CsKNa2Se2 (P4mm)

This crystal was modelled from CsKNa2S2 (P4mm) by replacing S by Se.

VASP relaxed the cell in r2SCAN, with PBE PAW potentials (Na_pv, K_sv, Se, Cs_sv), a 450 eV cutoff, Gaussian smearing of 0.02 eV. That geometry also served for the hybrid HSE06 (VASP).

Computing times, on virtual CPUs of a shared Intel Xeon server
Method | k-points | One run
r2SCAN (VASP) | 5×5×3 | 97 s on 1 CPU
mBJ (VASP) | 5×5×3 | 1.9 min on 1 CPU
MGGAC (VASP) | 5×5×3 | 1.8 min on 1 CPU
r2SCAN0 (VASP) | 3×3×2 | 98 s on 2 CPUs
HSE06 (VASP) | 3×3×2 | 71 s on 2 CPUs
One run is the wall time to compute the 6-atom cell from scratch, at fixed geometry with those k-points, plus any analysis of its bands, orbitals and charges, which differs between methods.

For the thermal conductivity, force constants were fitted to randomly displaced supercells, with k-meshes of their own, for the phonons' Boltzmann equation with three-phonon, four-phonon and isotope scattering. The crystal is perfect, ordered and at its 0 K volume, and conduction and scattering by electrons are left out. With r2SCAN or PBEsol, half of about 90 measured crystals came within a fifth and nine in ten within a factor of 2, not counting the softest and most anharmonic, for which no value is given. Heat that tunnels between modes is added, by Wigner's formula. Where no program gave Born charges under r2SCAN, PBEsol's were used, which in eleven tests changed a value by up to 4%. Where vibrations are sensitive to thermal motion, as here, PBEsol has typically come out a sixth too low. A random alloy can conduct several times less than an ordered one, and tens of times less if its masses differ widely. A learned potential lacks long-range dipole forces, and is typically 10 to 25% from DFT.

data_CsKNa2Se2
_symmetry_space_group_name_H-M 'P4mm'
_symmetry_Int_Tables_number 99
_cell_length_a 4.882
_cell_length_b 4.882
_cell_length_c 7.954
_cell_angle_alpha 90
_cell_angle_beta 90
_cell_angle_gamma 90
loop_
_atom_site_label
_atom_site_fract_x
_atom_site_fract_y
_atom_site_fract_z
Na1 0 0.5 0.642
Se1 0 0 0.4381
Se2 0.5 0.5 0.8451
K1 0.5 0.5 0.3007
Cs1 0 0 0.9954

Property | Method and value
Band gap (eV) | r2SCAN gives 2.52, HSE06 gives 2.86
Formation energy (eV/atom) | r2SCAN gives −1.300
Volume per atom (Å³) | r2SCAN gives 31.60
Mean lattice thermal conductivity at 300 K (W/(m K)) | r2SCAN gives 0.770

In r2SCAN the gap is indirect; the valence edge is mainly Se p; the conduction edge is mainly Se s and Na s. The machine-learned potential PET-OMAD-S+D3(BJ) disagrees on the mean lattice thermal conductivity at 300 K, giving 1.111 W/(m K). mBJ in the program VASP disagrees on the band gap, giving 3.93 eV.

At 0 K, PBEsol in the program VASP finds no imaginary vibration at the zone centre.